Relaxed structures: InGa5N6

In InGa5N6, one N atom in 12 (site 2 of 4) was replaced by C, P or S. All runs used one cell of 24 atoms, in which the atoms and the lattice relaxed.

InGa5N6 (R3), relaxed in PBE (VASP):
{"group": "R3", "cell": {"a": 5.682, "c": 15.991}, "sites": [["Ga", "3a", 0, 0, 0.3355], ["Ga", "3a", 0, 0, 0.9983], ["Ga", "9b", 0.003, 0.3296, 0.1667], ["In", "3a", 0, 0, 0.6687], ["N", "3a", 0, 0, 0.2106], ["N", "3a", 0, 0, 0.5344], ["N", "3a", 0, 0, 0.8719], ["N", "9b", 0.003, 0.3603, 0.7102]]}

InGa5N6 (R3), relaxed in MS2 (VASP):
{"group": "R3", "cell": {"a": 5.598, "c": 15.734}, "sites": [["Ga", "3a", 0, 0, 0.3348], ["Ga", "3a", 0, 0, 0.9999], ["Ga", "9b", 0.0016, 0.3293, 0.1668], ["In", "3a", 0, 0, 0.6681], ["N", "3a", 0, 0, 0.2101], ["N", "3a", 0, 0, 0.533], ["N", "3a", 0, 0, 0.8724], ["N", "9b", 0.0023, 0.3619, 0.7104]]}

C substituting for N (site 2 of 4) in InGa5N6 (R3), 1 in 12, relaxed in PBE (VASP):
24
Lattice="-5.6866 0 0 -2.8433 -4.9248 0 0 3.2832 10.7305" pbc="T T T"
Ga -2.843 -1.642 0.009
In -5.687 -3.283 0.055
N -3.627 -3.298 0.687
N -1.017 -1.492 0.687
N -3.886 -0.135 0.687
Ga -3.772 -3.302 2.663
Ga -6.628 -1.616 2.663
Ga -3.817 -0.007 2.663
N -2.843 -1.642 3.236
C -5.687 -3.283 3.318
N -5.687 0 3.393
Ga -5.687 -3.283 5.329
In -2.843 -1.642 5.391
Ga -5.687 0 5.405
N -6.496 -1.649 6.091
N -3.854 0.124 6.091
N -1.024 1.525 6.091
Ga -6.607 -1.654 8.054
Ga -3.794 0.03 8.054
Ga -0.972 1.624 8.054
N -5.687 0 8.631
N -2.843 -1.642 8.673
N -2.843 1.642 8.749
Ga -2.843 -1.642 10.681

P substituting for N (site 2 of 4) in InGa5N6 (R3), 1 in 12, relaxed in PBE (VASP):
24
Lattice="-5.7772 0 0 -2.8886 -5.0032 0 0 3.3355 10.835" pbc="T T T"
In -5.777 -3.335 0.122
N -3.645 -3.346 0.631
N -1.056 -1.484 0.631
N -3.964 -0.173 0.631
Ga -3.591 -3.354 2.611
Ga -6.854 -1.433 2.611
Ga -3.998 -0.217 2.611
P -5.777 -3.335 3.327
N -2.889 -1.668 3.269
N -5.777 0 3.42
In -2.889 -1.668 5.449
Ga -5.777 0 5.471
Ga -2.889 1.668 5.649
N -6.618 -1.645 6.192
N -3.932 0.094 6.192
N -1.004 1.551 6.192
Ga -6.719 -1.65 8.164
Ga -3.878 0.009 8.164
Ga -0.958 1.64 8.164
N -2.889 -1.668 8.745
N -5.777 0 8.772
N -2.889 1.668 8.786
Ga -2.889 -1.668 10.737
Ga -2.889 1.668 10.772

P substituting for N (site 2 of 4) in InGa5N6 (R3), 1 in 12, relaxed in MS2 (VASP):
24
Lattice="-5.6887 0 0 -2.8444 -4.9266 0 0 3.2844 10.6748" pbc="T T T"
In -5.689 -3.284 0.121
N -3.574 -3.294 0.622
N -1.049 -1.448 0.622
N -3.911 -0.184 0.622
Ga -3.529 -3.308 2.573
Ga -6.748 -1.402 2.573
Ga -3.945 -0.216 2.573
N -2.844 -1.642 3.206
P -5.689 -3.284 3.285
N -5.689 0 3.384
In -2.844 -1.642 5.357
Ga -5.689 0 5.412
Ga -2.844 1.642 5.59
N -6.509 -1.619 6.105
N -3.877 0.099 6.105
N -0.992 1.519 6.105
Ga -6.621 -1.619 8.036
Ga -3.82 0.003 8.036
Ga -0.936 1.617 8.036
N -2.844 -1.642 8.612
N -5.689 0 8.628
N -2.844 1.642 8.646
Ga -2.844 -1.642 10.581
Ga -2.844 1.642 10.602

S substituting for N (site 2 of 4) in InGa5N6 (R3), 1 in 12, relaxed in PBE (VASP):
24
Lattice="-5.7938 0 0 -2.8969 -5.0176 0 0 3.3451 10.9279" pbc="T T T"
In -5.794 -3.345 0.068
N -3.663 -3.356 0.649
N -1.056 -1.495 0.649
N -3.971 -0.167 0.649
Ga -3.541 -3.364 2.593
Ga -6.904 -1.385 2.593
Ga -4.039 -0.269 2.593
N -2.897 -1.673 3.306
S -5.794 -3.345 3.38
N -5.794 0 3.447
In -2.897 -1.673 5.521
Ga -5.794 0 5.545
Ga -2.897 1.673 5.794
N -6.631 -1.654 6.237
N -3.943 0.102 6.237
N -1.014 1.552 6.237
Ga -6.742 -1.656 8.238
Ga -3.886 0.007 8.238
Ga -0.96 1.649 8.238
N -2.897 -1.673 8.827
N -5.794 0 8.816
N -2.897 1.673 8.865
Ga -2.897 -1.673 10.824
Ga -2.897 1.673 10.856

S substituting for N (site 2 of 4) in InGa5N6 (R3), 1 in 12, relaxed in MS2 (VASP):
24
Lattice="-5.7012 0 0 -2.8506 -4.9373 0 0 3.2916 10.7719" pbc="T T T"
In -5.701 -3.292 0.085
N -3.58 -3.306 0.64
N -1.048 -1.448 0.64
N -3.923 -0.184 0.64
Ga -3.451 -3.319 2.546
Ga -6.803 -1.33 2.546
Ga -3.999 -0.289 2.546
S -5.701 -3.292 3.324
N -2.851 -1.646 3.254
N -5.701 0 3.412
In -2.851 -1.646 5.452
Ga -5.701 0 5.477
Ga -2.851 1.646 5.712
N -6.509 -1.626 6.157
N -3.889 0.113 6.157
N -1.004 1.513 6.157
Ga -6.633 -1.624 8.116
Ga -3.829 0.005 8.116
Ga -0.94 1.619 8.116
N -2.851 -1.646 8.692
N -5.701 0 8.69
N -2.851 1.646 8.74
Ga -2.851 -1.646 10.653
Ga -2.851 1.646 10.701
